Orthorhombic In5P2Sb3 from first principles

The starting structure is that of InSb (F-43m), with 2/5 of the Sb replaced by P in one ordered arrangement.

Structure relaxed by r2SCAN in the program VASP. Also run on that structure: the hybrid HSE03 (VASP). Relaxed separately: PBEsol (Quantum ESPRESSO) and the machine-learned potential PET-MAD-S 1.6.

Computing times, on virtual CPUs of a shared Intel Xeon server
Method | k-points | One run
r2SCAN (VASP) | 5×5×5 | not given
r2SCAN (GPAW) | 5×5×5 | 46 min on 8 CPUs
PBEsol (Quantum ESPRESSO) | 5×5×5 | not given
HSE03 (VASP) | 3×3×3 | not given
PET-MAD-S 1.6 | n/a | under 1 s on 1 CPU
One run is the wall time to compute the 10-atom cell from scratch, at fixed geometry with those k-points, plus any analysis of its bands, orbitals and charges, which differs between methods.

Spin-orbit coupling is left out of the properties listed below, though the crystal holds Sb. The formation energy's elemental references include orthorhombic P.

Orthorhombic, Imm2 (No. 44), with a = 4.455 Å, b = 22.229 Å, c = 6.280 Å
P 4d (0, 0.4042, 0.253)
In 4d (0, 0.1005, 0.974), 4d (0, 0.3106, 0.016), 2b (0, 1/2, 0.020)
Sb 4d (0, 0.2008, 0.248), 2a (0, 0, 0.249)

Property | Method and value
Band gap (eV) | r2SCAN gives 0.05, HSE03 gives 0.22, PBEsol gives 0.00
Formation energy (eV/atom) | r2SCAN gives −0.258, PBEsol gives −0.097, PET-MAD-S 1.6 gives −0.256
Volume per atom (Å³) | r2SCAN gives 31.09, PBEsol gives 30.51, PET-MAD-S 1.6 gives 30.90
Bulk modulus (GPa) | PET-MAD-S 1.6 gives 50

The r2SCAN gap is so narrow that the bands may be crossed or inverted.

At 0 K, PET-MAD-S 1.6 finds no imaginary vibration in a supercell of 80 atoms.